Al3PTe2 (I4/mmm)

Al3PTe2 was derived from In3SbTe2 (I4/mmm) by replacing Sb by P, then replacing In by Al.

Our DFT code relaxed the cell in PBEsol, with our DFT code's soft PAW datasets, plane waves to 420 eV, Gaussian smearing of 0.1 eV. A copy was also relaxed with the hybrid HSE06 (our DFT code), TM (VASP) and r2SCAN (our DFT code).

Computing times, on virtual CPUs of a shared Intel Xeon server
Method | k-points | One run
PBEsol (our DFT code) | 9×9×9 | 87 s on 1 CPU
TM (VASP) | 9×9×9 | not given
r2SCAN (our DFT code) | 9×9×9 | 61 s on 1 CPU
HSE06 (our DFT code) | 7×7×7 | 62 s on 4 CPUs
One run is the wall time to compute the 6-atom cell from scratch, at fixed geometry with those k-points, plus any analysis of its bands, orbitals and charges, which differs between methods.

The formation energy's elemental references include orthorhombic P. HSE06 tends to make a metal's bands too wide and its moments too large, so a GGA is often nearer to measurement. TM is Tao and Mo's meta-GGA, which comes from an expansion of the density matrix. The density of states is a broadened average over interpolated bands, and can be 20% or more from the value at the Fermi level itself. A review of the runs doubts the highest phonon at Γ, density of states and formation energy from r2SCAN (our DFT code), as this method may have relaxed the cell to another structure than the given one.

Formation energy (eV/atom): PBEsol gives −0.236, HSE06 gives −0.286, TM gives −0.190, r2SCAN gives −0.250
Volume per atom (Å³): PBEsol gives 21.87, HSE06 gives 23.39, TM gives 21.89, r2SCAN gives 23.40
Bulk modulus (GPa): HSE06 gives 30, r2SCAN gives 38
Density of states at E_F (states/eV per atom): PBEsol gives 0.29, HSE06 gives 0.18, TM gives 0.23, r2SCAN gives 0.21
Shear modulus (GPa): HSE06 gives 20, r2SCAN gives 26
Highest phonon at Γ (cm⁻¹): PBEsol gives 389, HSE06 gives 415, r2SCAN gives 416

It has no band gap in PBEsol, and the states at the Fermi level are mainly Al s and Te p. It has none in HSE06 either. The machine-learned potential PET-OMat-S has no result, as it relaxes the parent to another structure.

At 0 K, PBEsol finds almost no stiffness against one strain.

{"space_group": "I4/mmm (No. 139)", "abc_angstrom": [3.824, 3.824, 17.951], "angles": [90, 90, 90], "sites": [["Al", "2a", 0, 0, 0], ["Al", "4e", 0, 0, 0.3659], ["P", "2b", 0, 0, 0.5], ["Te", "4e", 0, 0, 0.1678]]}